Crystal record: Ag2MnSiSe4 (I-4)

Ag2MnSiSe4 was derived from Na2MnSiSe4 (I-4) by replacing Na by Ag.

We optimised the atoms and lattice with plane-wave r2SCAN in VASP, keeping the symmetry. We then ran the hybrid HSE06 (VASP) on the result. For comparison we relaxed it with PBEsol (GPAW).

Computing times, on virtual CPUs of a shared AMD EPYC server
Method | k-points | One run
r2SCAN (VASP) | 4×4×3 | not given
r2SCAN (GPAW) | 4×4×3 | 4.6 min on 8 CPUs
PBEsol (GPAW) | 4×4×3 | 2 min on 8 CPUs
mBEEF (VASP) | 4×4×3 | not given
r2SCANh (VASP) | 2×2×2 | not given
HSE06 (VASP) | 2×2×2 | not given
PBEsol+DMFT (w2dynamics) | 6×6×6 | not given
One run is the wall time to compute the 16-atom cell from scratch, at fixed geometry with those k-points, plus any analysis of its bands, orbitals and charges, which differs between methods. DMFT's k-points and times are for primitive cells, which can have fewer atoms, and one run covers its bands and all the iterations of its loop.

The cell's proportions changed by 45% as it relaxed. The formation energy's elemental references include antiferromagnetic fcc Mn. Bulk Ag2MnSiSe4 was computed with one antiparallel order, which can lower its symmetry. At its relaxed geometry under PBEsol, the parallel order ends about 20 meV per magnetic atom higher, and no other order was tried.

data_Ag2MnSiSe4
_symmetry_space_group_name_H-M 'I-4'
_symmetry_Int_Tables_number 82
_cell_length_a 5.968
_cell_length_b 5.968
_cell_length_c 11.133
_cell_angle_alpha 90
_cell_angle_beta 90
_cell_angle_gamma 90
loop_
_atom_site_label
_atom_site_fract_x
_atom_site_fract_y
_atom_site_fract_z
Ag1 0 0 0
Ag2 0 0.5 0.25
Si1 0.5 0 0.25
Mn1 0 0 0.5
Se1 0.2858 0.2298 0.1321

Mn has 4 Se at 2.53 Å; Si has 4 Se at 2.29 Å; Ag has 4 Se at 2.64 to 2.69 Å.

Method | Band gap (eV) | Formation energy (eV/atom) | Volume per atom (Å³) | Harmonic-mean electron mass (m_e)
r2SCAN | 1.54 | −0.497 | 24.78 | 0.204
HSE06 | 2.21 | n/a | n/a | n/a
PBEsol | 0.91 | −0.241 | 23.84 | 0.190

In r2SCAN the gap is indirect; the valence edge is mainly Se p and Ag d. mBJ in the program VASP has no result, as it failed a test of convergence. Dynamical mean-field theory (PBEsol+DMFT in w2dynamics; U = 6 eV and J = 0.76 eV on Mn d; a static U of 3 eV on Se p) describes the paramagnet at 600 K. Such results depend on U and J, and a gap is typically 0.6 eV off. The paramagnet is an insulator, whose gap is set by a wide band with few states. It has a gap of about 1.6 eV and unscreened d moments of up to 4.8 μB.

At 0 K, the machine-learned potential PET-OMat-S finds no imaginary vibration in a supercell of 64 atoms.